Relaxed structures: Ti2TaRu4Al

In Ti2TaRu4Al, one Ru atom in 16 was replaced by Fe or Pd. All runs used one cell of 32 atoms, in which the atoms and the lattice relaxed.

Ti2TaRu4Al (P4/mmm), relaxed in r2SCAN (our DFT code):
{"group": "P4/mmm", "cell": {"a": 4.344, "c": 6.143}, "sites": [["Al", "1d", 0.5, 0.5, 0.5], ["Ru", "4i", 0, 0.5, 0.2504], ["Ta", "1a", 0, 0, 0], ["Ti", "1b", 0, 0, 0.5], ["Ti", "1c", 0.5, 0.5, 0]]}

Ti2TaRu4Al (P4/mmm), relaxed in PBEsol (our DFT code):
{"group": "P4/mmm", "cell": {"a": 4.32, "c": 6.113}, "sites": [["Al", "1d", 0.5, 0.5, 0.5], ["Ru", "4i", 0, 0.5, 0.2508], ["Ta", "1a", 0, 0, 0], ["Ti", "1b", 0, 0, 0.5], ["Ti", "1c", 0.5, 0.5, 0]]}

Ti2TaRu4Al (P4/mmm), relaxed in SG4 (VASP):
{"group": "P4/mmm", "cell": {"a": 4.321, "c": 6.113}, "sites": [["Al", "1d", 0.5, 0.5, 0.5], ["Ru", "4i", 0, 0.5, 0.251], ["Ta", "1a", 0, 0, 0], ["Ti", "1b", 0, 0, 0.5], ["Ti", "1c", 0.5, 0.5, 0]]}

Ti2TaRu4Al (P4/mmm), relaxed in r2SCAN+rVV10 (our DFT code):
{"group": "P4/mmm", "cell": {"a": 4.333, "c": 6.128}, "sites": [["Al", "1d", 0.5, 0.5, 0.5], ["Ru", "4i", 0, 0.5, 0.2505], ["Ta", "1a", 0, 0, 0], ["Ti", "1b", 0, 0, 0.5], ["Ti", "1c", 0.5, 0.5, 0]]}

Ti2TaRu4Al (P4/mmm), relaxed in HSE06 (our DFT code):
{"group": "P4/mmm", "cell": {"a": 4.333, "c": 6.118}, "sites": [["Al", "1d", 0.5, 0.5, 0.5], ["Ru", "4i", 0, 0.5, 0.2498], ["Ta", "1a", 0, 0, 0], ["Ti", "1b", 0, 0, 0.5], ["Ti", "1c", 0.5, 0.5, 0]]}

Fe substituting for Ru in Ti2TaRu4Al (P4/mmm), 1 in 16, relaxed in r2SCAN (our DFT code):
32
Lattice="4.3316 4.3374 6.1291 -4.3316 4.3374 -6.1291 -4.3316 4.3374 6.1291" pbc="T T T"
Al -2.166 2.19 -3.05
Ti -4.304 4.337 -3.051
Al -2.166 6.485 -3.05
Fe -2.166 4.337 -1.508
Ru -4.323 6.498 -1.535
Ti -2.166 2.185 -0.018
Ta -4.311 4.337 -0.015
Ta -0.021 4.337 -0.015
Ti -2.166 6.49 -0.018
Ta -4.327 8.675 0.005
Ta -0.004 8.675 0.005
Ru 0.002 2.169 1.535
Ru -2.166 4.337 1.524
Ru -4.334 6.506 1.535
Ru 0.002 6.506 1.535
Ru -6.497 8.675 1.547
Ru -2.166 8.675 1.534
Ti 0.005 4.337 3.058
Al -2.166 6.513 3.06
Ti -4.359 8.675 3.078
Al -2.166 10.836 3.06
Ru -2.166 4.337 4.593
Ru 2.166 4.337 4.59
Ru -4.34 6.514 4.594
Ru 0.008 6.514 4.594
Ru -2.166 8.675 4.593
Ru -4.34 10.835 4.594
Ti -2.166 6.515 6.132
Ti -2.166 10.834 6.132
Ru -0.002 6.506 7.664
Ru -2.166 8.675 7.662
Ti -0.005 8.675 9.187

Fe substituting for Ru in Ti2TaRu4Al (P4/mmm), 1 in 16, relaxed in PBEsol (our DFT code):
32
Lattice="4.307 4.3137 6.099 -4.307 4.3137 -6.099 -4.307 4.3137 6.099" pbc="T T T"
Al -2.154 2.179 -3.034
Ti -4.279 4.314 -3.036
Al -2.154 6.449 -3.034
Fe -2.154 4.314 -1.498
Ru -4.3 6.465 -1.531
Ti -2.154 2.174 -0.019
Ta -4.284 4.314 -0.016
Ta -0.023 4.314 -0.016
Ti -2.154 6.454 -0.019
Ta -4.303 8.627 0.005
Ta -0.004 8.627 0.005
Ru 0.002 2.158 1.53
Ru -2.154 4.314 1.524
Ru -4.309 6.47 1.53
Ru 0.002 6.47 1.53
Ru -6.461 8.627 1.541
Ru -2.154 8.627 1.53
Ti 0.005 4.314 3.042
Al -2.154 6.478 3.045
Al -2.154 10.777 3.045
Ti -4.335 8.627 3.063
Ru -2.154 4.314 4.569
Ru 2.154 4.314 4.564
Ru -4.314 6.477 4.568
Ru 0.007 6.477 4.568
Ru -2.154 8.627 4.568
Ru -4.314 10.778 4.568
Ti -2.154 6.481 6.102
Ti -2.154 10.774 6.102
Ru -0.002 6.471 7.629
Ru -2.154 8.627 7.627
Ti -0.005 8.627 9.141

Fe substituting for Ru in Ti2TaRu4Al (P4/mmm), 1 in 16, relaxed in SG4 (VASP):
32
Lattice="4.3086 4.3152 6.0999 -4.3086 4.3152 -6.0999 -4.3086 4.3152 6.0999" pbc="T T T"
Al -2.154 2.179 -3.035
Ti -4.281 4.315 -3.036
Al -2.154 6.451 -3.035
Fe -2.154 4.315 -1.5
Ru -4.302 6.467 -1.532
Ti -2.154 2.174 -0.019
Ta -4.286 4.315 -0.016
Ta -0.023 4.315 -0.016
Ti -2.154 6.456 -0.019
Ta -4.304 8.63 0.004
Ta -0.004 8.63 0.004
Ru 0.002 2.158 1.531
Ru -2.154 4.315 1.525
Ru -4.31 6.472 1.531
Ru 0.002 6.472 1.531
Ru -6.463 8.63 1.541
Ru -2.154 8.63 1.531
Ti 0.005 4.315 3.043
Al -2.154 6.48 3.045
Al -2.154 10.781 3.045
Ti -4.336 8.63 3.064
Ru -2.154 4.315 4.569
Ru 2.154 4.315 4.564
Ru -4.315 6.478 4.568
Ru 0.006 6.478 4.568
Ru -2.154 8.63 4.567
Ru -4.315 10.782 4.568
Ti -2.154 6.483 6.103
Ti -2.154 10.778 6.103
Ru -0.002 6.473 7.631
Ru -2.154 8.63 7.628
Ti -0.005 8.63 9.143

Fe substituting for Ru in Ti2TaRu4Al (P4/mmm), 1 in 16, relaxed in r2SCAN+rVV10 (our DFT code):
32
Lattice="4.3209 4.3267 6.1138 -4.3209 4.3267 -6.1138 -4.3209 4.3267 6.1138" pbc="T T T"
Al -2.16 2.185 -3.042
Ti -4.293 4.327 -3.043
Al -2.16 6.468 -3.042
Fe -2.16 4.327 -1.505
Ru -4.313 6.482 -1.532
Ti -2.16 2.18 -0.018
Ta -4.3 4.327 -0.015
Ta -0.021 4.327 -0.015
Ti -2.16 6.473 -0.018
Ta -4.317 8.653 0.004
Ta -0.004 8.653 0.004
Ru 0.002 2.164 1.532
Ru -2.16 4.327 1.522
Ru -4.323 6.49 1.532
Ru 0.002 6.49 1.532
Ru -6.481 8.653 1.543
Ru -2.16 8.653 1.531
Ti 0.005 4.327 3.051
Al -2.16 6.497 3.052
Ti -4.349 8.653 3.071
Al -2.16 10.809 3.052
Ru -2.16 4.327 4.581
Ru 2.16 4.327 4.578
Ru -4.329 6.498 4.581
Ru 0.008 6.498 4.581
Ru -2.16 8.653 4.58
Ru -4.329 10.809 4.581
Ti -2.16 6.499 6.117
Ti -2.16 10.807 6.117
Ru -0.002 6.49 7.645
Ru -2.16 8.653 7.643
Ti -0.005 8.653 9.164

Fe substituting for Ru in Ti2TaRu4Al (P4/mmm), 1 in 16, relaxed in HSE06 (our DFT code):
32
Lattice="4.3219 4.3258 6.1052 -4.3219 4.3258 -6.1052 -4.3219 4.3258 6.1052" pbc="T T T"
Al -2.161 2.183 -3.04
Ti -4.296 4.326 -3.039
Al -2.161 6.469 -3.04
Fe -2.161 4.326 -1.51
Ru -4.313 6.479 -1.524
Ti -2.161 2.177 -0.014
Ta -4.305 4.326 -0.012
Ta -0.017 4.326 -0.012
Ti -2.161 6.475 -0.014
Ta -4.32 8.652 0.004
Ta -0.002 8.652 0.004
Ru 0.002 2.162 1.525
Ru -2.161 4.326 1.51
Ru -4.324 6.489 1.525
Ru 0.002 6.489 1.525
Ru -6.483 8.652 1.535
Ru -2.161 8.652 1.524
Ti 0.005 4.326 3.048
Al -2.161 6.495 3.049
Al -2.161 10.808 3.049
Ti -4.348 8.652 3.066
Ru -2.161 4.326 4.577
Ru 2.161 4.326 4.578
Ru -4.331 6.499 4.581
Ru 0.009 6.499 4.581
Ru -2.161 8.652 4.578
Ru -4.331 10.804 4.581
Ti -2.161 6.496 6.108
Ti -2.161 10.807 6.108
Ru -0.002 6.488 7.631
Ru -2.161 8.652 7.627
Ti -0.005 8.652 9.154

Pd substituting for Ru in Ti2TaRu4Al (P4/mmm), 1 in 16, relaxed in r2SCAN (our DFT code):
32
Lattice="4.359 4.3412 6.1446 -4.359 4.3412 -6.1446 -4.359 4.3412 6.1446" pbc="T T T"
Pd -2.18 4.341 -1.632
Ru -4.36 6.504 -1.529
Ti -6.539 6.513 0.005
Ti -2.18 6.526 0.018
Ru -2.18 4.341 1.524
Ru -6.539 8.682 1.538
Ru -2.18 8.682 1.53
Ru 0.001 2.17 1.552
Ru -4.36 6.512 1.552
Ru 0.001 6.512 1.552
Al -2.18 2.175 3.076
Ti -4.353 4.341 3.079
Ti -0.006 4.341 3.079
Al -2.18 6.508 3.076
Ti -4.305 8.682 3.051
Ti -0.054 8.682 3.051
Ru -2.18 4.341 4.593
Ru 2.18 4.341 4.607
Ru -4.358 6.519 4.616
Ru -0.001 6.519 4.616
Ru -2.18 8.682 4.604
Ru -4.358 10.846 4.616
Ta -4.348 4.341 6.142
Ta -0.012 4.341 6.142
Ti -2.18 6.511 6.15
Ti 2.18 6.497 6.162
Ta -4.341 8.682 6.162
Ta -0.018 8.682 6.162
Ru -0.001 6.511 7.697
Ru -2.18 8.682 7.689
Al -2.18 6.538 9.207
Al -2.18 10.827 9.207

Pd substituting for Ru in Ti2TaRu4Al (P4/mmm), 1 in 16, relaxed in PBEsol (our DFT code):
32
Lattice="4.3353 4.3163 6.1168 -4.3353 4.3163 -6.1168 -4.3353 4.3163 6.1168" pbc="T T T"
Pd -2.168 4.316 -1.623
Ru -4.335 6.466 -1.526
Ti -6.503 6.475 0.006
Ti -2.168 6.49 0.019
Ru 0.001 2.158 1.547
Ru -2.168 4.316 1.521
Ru -4.336 6.475 1.547
Ru 0.001 6.475 1.547
Ru -6.503 8.633 1.534
Ru -2.168 8.633 1.524
Ti -4.281 8.633 3.035
Ti -0.055 8.633 3.035
Al -2.168 2.162 3.062
Ti -4.33 4.316 3.065
Ti -0.006 4.316 3.065
Al -2.168 6.47 3.062
Ru -2.168 4.316 4.571
Ru 2.168 4.316 4.584
Ru -4.335 6.483 4.591
Ru 0 6.483 4.591
Ru -2.168 8.633 4.58
Ru -4.335 10.782 4.591
Ta -4.323 4.316 6.114
Ta -0.012 4.316 6.114
Ti -2.168 6.474 6.123
Ti 2.168 6.459 6.135
Ta -4.317 8.633 6.134
Ta -0.019 8.633 6.134
Ru -0.001 6.474 7.664
Ru -2.168 8.633 7.657
Al -2.168 6.497 9.166
Al -2.168 10.768 9.166

Pd substituting for Ru in Ti2TaRu4Al (P4/mmm), 1 in 16, relaxed in SG4 (VASP):
32
Lattice="4.3361 4.318 6.1171 -4.3361 4.318 -6.1171 -4.3361 4.318 6.1171" pbc="T T T"
Pd -2.168 4.318 -1.621
Ru -4.336 6.468 -1.527
Ti -6.504 6.477 0.006
Ti -2.168 6.492 0.018
Ru 0.001 2.159 1.548
Ru -2.168 4.318 1.523
Ru -4.337 6.477 1.548
Ru 0.001 6.477 1.548
Ru -6.504 8.636 1.536
Ru -2.168 8.636 1.525
Ti -4.283 8.636 3.036
Ti -0.053 8.636 3.036
Al -2.168 2.163 3.062
Ti -4.331 4.318 3.065
Ti -0.006 4.318 3.065
Al -2.168 6.473 3.062
Ru -2.168 4.318 4.57
Ru 2.168 4.318 4.583
Ru -4.336 6.486 4.59
Ru 0 6.486 4.59
Ru -2.168 8.636 4.58
Ru -4.336 10.786 4.59
Ta -4.325 4.318 6.114
Ta -0.012 4.318 6.114
Ti -2.168 6.476 6.123
Ti 2.168 6.462 6.135
Ta -4.318 8.636 6.134
Ta -0.018 8.636 6.134
Ru -0.001 6.477 7.665
Ru -2.168 8.636 7.658
Al -2.168 6.5 9.166
Al -2.168 10.772 9.166

Pd substituting for Ru in Ti2TaRu4Al (P4/mmm), 1 in 16, relaxed in r2SCAN+rVV10 (our DFT code):
32
Lattice="4.3478 4.3304 6.1297 -4.3478 4.3304 -6.1297 -4.3478 4.3304 6.1297" pbc="T T T"
Pd -2.174 4.33 -1.627
Ru -4.348 6.488 -1.527
Ti -6.522 6.496 0.005
Ti -2.174 6.51 0.017
Ru 0.001 2.165 1.549
Ru -2.174 4.33 1.522
Ru -4.349 6.496 1.549
Ru 0.001 6.496 1.549
Ru -6.522 8.661 1.536
Ru -2.174 8.661 1.527
Ti -4.295 8.661 3.044
Ti -0.053 8.661 3.044
Al -2.174 2.169 3.069
Ti -4.342 4.33 3.071
Ti -0.006 4.33 3.071
Al -2.174 6.491 3.069
Ru -2.174 4.33 4.582
Ru 2.174 4.33 4.595
Ru -4.347 6.503 4.603
Ru 0 6.503 4.603
Ru -2.174 8.661 4.592
Ru -4.347 10.818 4.603
Ta -4.337 4.33 6.127
Ta -0.011 4.33 6.127
Ti -2.174 6.495 6.135
Ti 2.174 6.482 6.147
Ta -4.33 8.661 6.147
Ta -0.018 8.661 6.147
Ru -0.001 6.495 7.678
Ru -2.174 8.661 7.671
Al -2.174 6.521 9.185
Al -2.174 10.801 9.185

Pd substituting for Ru in Ti2TaRu4Al (P4/mmm), 1 in 16, relaxed in HSE06 (our DFT code):
32
Lattice="4.3469 4.3315 6.1167 -4.3469 4.3315 -6.1167 -4.3469 4.3315 6.1167" pbc="T T T"
Pd -2.173 4.331 -1.63
Ru -4.353 6.495 -1.516
Ti -6.52 6.498 0.006
Ti -2.173 6.513 0.014
Ru 0.002 2.165 1.543
Ru -2.173 4.331 1.508
Ru -4.349 6.498 1.543
Ru 0.002 6.498 1.543
Ru -6.52 8.663 1.531
Ru -2.173 8.663 1.524
Ti -4.29 8.663 3.037
Ti -0.057 8.663 3.037
Al -2.173 2.173 3.062
Ti -4.34 4.331 3.063
Ti -0.007 4.331 3.063
Al -2.173 6.49 3.062
Ru -2.173 4.331 4.573
Ru 2.173 4.331 4.59
Ru -4.341 6.499 4.601
Ru -0.006 6.499 4.601
Ru -2.173 8.663 4.587
Ru -4.341 10.827 4.601
Ta -4.335 4.331 6.115
Ta -0.012 4.331 6.115
Ti -2.173 6.497 6.123
Ti 2.173 6.481 6.131
Ta -4.331 8.663 6.13
Ta -0.016 8.663 6.13
Ru -0.002 6.497 7.66
Ru -2.173 8.663 7.653
Al -2.173 6.528 9.167
Al -2.173 10.798 9.167
